Relaxed structures: Pb4Sn2Se5Te

One point defect at a time was put into Pb4Sn2Se5Te: Se vacancy (site 5 of 5); Se-on-Sn antisite (site 2 of 2); Pb vacancy (site 2 of 4). The perfect cell has 36 atoms. Its lattice was held, and the atoms relaxed.

A neutral Se vacancy (site 5 of 5) in Pb4Sn2Se5Te (P3m1), 36-atom cell, relaxed in r2SCAN:
{"group": "P31m", "cell": {"a": 7.573, "c": 21.478}, "sites": [["Pb", "1a", 0, 0, 0.8248], ["Pb", "2b", "1/3", "2/3", 0.8196], ["Pb", "3c", 0, 0.3251, 0.0104], ["Pb", "3c", 0, 0.3333, 0.4953], ["Pb", "3c", 0, 0.6762, 0.1695], ["Se", "1a", 0, 0, 0.5827], ["Se", "2b", "1/3", "2/3", 0.0948], ["Se", "2b", "1/3", "2/3", 0.5845], ["Se", "3c", 0, 0.3321, 0.7422], ["Se", "3c", 0, 0.3464, 0.2563], ["Se", "3c", 0, 0.675, 0.4152], ["Sn", "1a", 0, 0, 0.3353], ["Sn", "2b", "1/3", "2/3", 0.3311], ["Sn", "3c", 0, 0.665, 0.6587], ["Te", "3c", 0, 0.6626, 0.9205]]}

A neutral Se vacancy (site 5 of 5) in Pb4Sn2Se5Te (P3m1), 36-atom cell, relaxed in PBEsol:
{"group": "P31m", "cell": {"a": 7.473, "c": 21.186}, "sites": [["Pb", "1a", 0, 0, 0.8268], ["Pb", "2b", "1/3", "2/3", 0.8208], ["Pb", "3c", 0, 0.3233, 0.0123], ["Pb", "3c", 0, 0.3352, 0.4971], ["Pb", "3c", 0, 0.6767, 0.1709], ["Se", "1a", 0, 0, 0.5819], ["Se", "2b", "1/3", "2/3", 0.092], ["Se", "2b", "1/3", "2/3", 0.5825], ["Se", "3c", 0, 0.3293, 0.7404], ["Se", "3c", 0, 0.344, 0.2548], ["Se", "3c", 0, 0.6725, 0.4134], ["Sn", "1a", 0, 0, 0.3337], ["Sn", "2b", "1/3", "2/3", 0.3342], ["Sn", "3c", 0, 0.6664, 0.6602], ["Te", "3c", 0, 0.659, 0.9194]]}

A neutral Se-on-Sn antisite (site 2 of 2) in Pb4Sn2Se5Te (P3m1), 36-atom cell, relaxed in r2SCAN:
36
Lattice="0 -7.5727 0 -6.5582 3.7864 0 0 0 -21.4781" pbc="T T T"
Te -2.245 -6.259 -19.625
Te -4.421 -2.471 -19.575
Te -0.056 -2.494 -19.61
Pb -4.383 -5.033 -17.673
Pb -0.03 -5.011 -17.695
Pb -2.226 -1.245 -17.696
Se -2.327 -3.682 -15.853
Se -0.015 -7.538 -15.782
Se -4.488 0.043 -15.839
Sn -4.405 -2.558 -14.287
Sn -6.517 1.295 -14.259
Sn -2.182 -6.28 -14.143
Se -4.484 2.544 -12.646
Se -2.247 -1.033 -12.365
Se -0.227 -5.046 -12.319
Pb -6.542 3.732 -10.852
Pb -2.338 -3.662 -10.684
Pb -4.501 0.101 -10.693
Se -0.411 -2.599 -8.746
Se -4.407 -2.161 -8.748
Se -3.559 -5.502 -8.625
Se -1.663 0.743 -8.431
Sn -2.382 -1.542 -7.083
Sn -6.424 -1.097 -7.071
Se -4.173 -0.129 -5.466
Se -2.235 -3.619 -5.413
Se -0.072 -0.047 -5.398
Pb -2.106 1.168 -3.772
Pb -4.449 -2.573 -3.746
Pb -6.554 1.35 -3.746
Se -2.16 -1.216 -1.945
Se -0.047 -5.011 -1.844
Se -4.417 2.54 -1.821
Pb -0.005 -7.547 -0.196
Pb -2.202 -3.799 -0.209
Pb -4.403 0.027 -0.209

A neutral Se-on-Sn antisite (site 2 of 2) in Pb4Sn2Se5Te (P3m1), 36-atom cell, relaxed in PBEsol:
36
Lattice="0 -7.4727 0 -6.4715 3.7363 0 0 0 -21.1859" pbc="T T T"
Te -4.359 -2.472 -19.352
Te -0.045 -2.476 -19.355
Te -2.211 1.271 -19.351
Pb -4.339 -4.955 -17.398
Pb -0.043 -4.952 -17.414
Pb -2.192 -1.23 -17.416
Se -0.046 -7.439 -15.583
Se -2.236 -3.694 -15.624
Se -4.375 0.05 -15.595
Sn -2.161 -6.201 -13.988
Sn -0.029 -2.451 -13.99
Sn -4.348 -2.436 -13.98
Se -4.427 2.528 -12.405
Se -2.223 -1.109 -12.25
Se -0.026 -4.972 -12.214
Pb -2.219 -3.639 -10.573
Pb -6.409 3.695 -10.576
Pb -4.391 0.133 -10.474
Se -0.287 -2.59 -8.699
Se -4.404 -2.259 -8.692
Se -3.651 -5.062 -8.404
Se -1.805 0.934 -8.358
Sn -6.382 -1.154 -6.97
Sn -2.245 -1.47 -6.947
Se -0.094 0.004 -5.451
Se -2.122 -3.768 -5.357
Se -4.293 -0.085 -5.385
Pb -4.368 -2.564 -3.716
Pb -2.129 1.183 -3.741
Pb -6.453 1.266 -3.712
Se -0.034 -4.984 -1.916
Se -2.194 -1.256 -1.924
Se -4.349 2.489 -1.833
Pb -2.181 -3.734 -0.206
Pb -4.342 -0.001 -0.206
Pb -0.025 -0.001 -0.195

A neutral Pb vacancy (site 2 of 4) in Pb4Sn2Se5Te (P3m1), 36-atom cell, relaxed in r2SCAN:
{"group": "P31m", "cell": {"a": 7.573, "c": 21.478}, "sites": [["Pb", "2b", "1/3", "2/3", 0.8208], ["Pb", "3c", 0, 0.328, 0.4988], ["Pb", "3c", 0, 0.3391, 0.001], ["Pb", "3c", 0, 0.6688, 0.1701], ["Se", "1a", 0, 0, 0.0958], ["Se", "1a", 0, 0, 0.5775], ["Se", "2b", "1/3", "2/3", 0.0943], ["Se", "2b", "1/3", "2/3", 0.5872], ["Se", "3c", 0, 0.3363, 0.2638], ["Se", "3c", 0, 0.3523, 0.7358], ["Se", "3c", 0, 0.6731, 0.4171], ["Sn", "1a", 0, 0, 0.3377], ["Sn", "2b", "1/3", "2/3", 0.3347], ["Sn", "3c", 0, 0.6605, 0.6633], ["Te", "3c", 0, 0.6698, 0.9152]]}

A neutral Pb vacancy (site 2 of 4) in Pb4Sn2Se5Te (P3m1), 36-atom cell, relaxed in PBEsol:
{"group": "P31m", "cell": {"a": 7.473, "c": 21.186}, "sites": [["Pb", "2b", "1/3", "2/3", 0.8228], ["Pb", "3c", 0, 0.3319, 0.5002], ["Pb", "3c", 0, 0.3406, 0.0031], ["Pb", "3c", 0, 0.6701, 0.1714], ["Se", "1a", 0, 0, 0.0929], ["Se", "1a", 0, 0, 0.5798], ["Se", "2b", "1/3", "2/3", 0.0925], ["Se", "2b", "1/3", "2/3", 0.5846], ["Se", "3c", 0, 0.3344, 0.2612], ["Se", "3c", 0, 0.3459, 0.7361], ["Se", "3c", 0, 0.6677, 0.4152], ["Sn", "1a", 0, 0, 0.3366], ["Sn", "2b", "1/3", "2/3", 0.3363], ["Sn", "3c", 0, 0.6664, 0.6644], ["Te", "3c", 0, 0.6725, 0.9145]]}
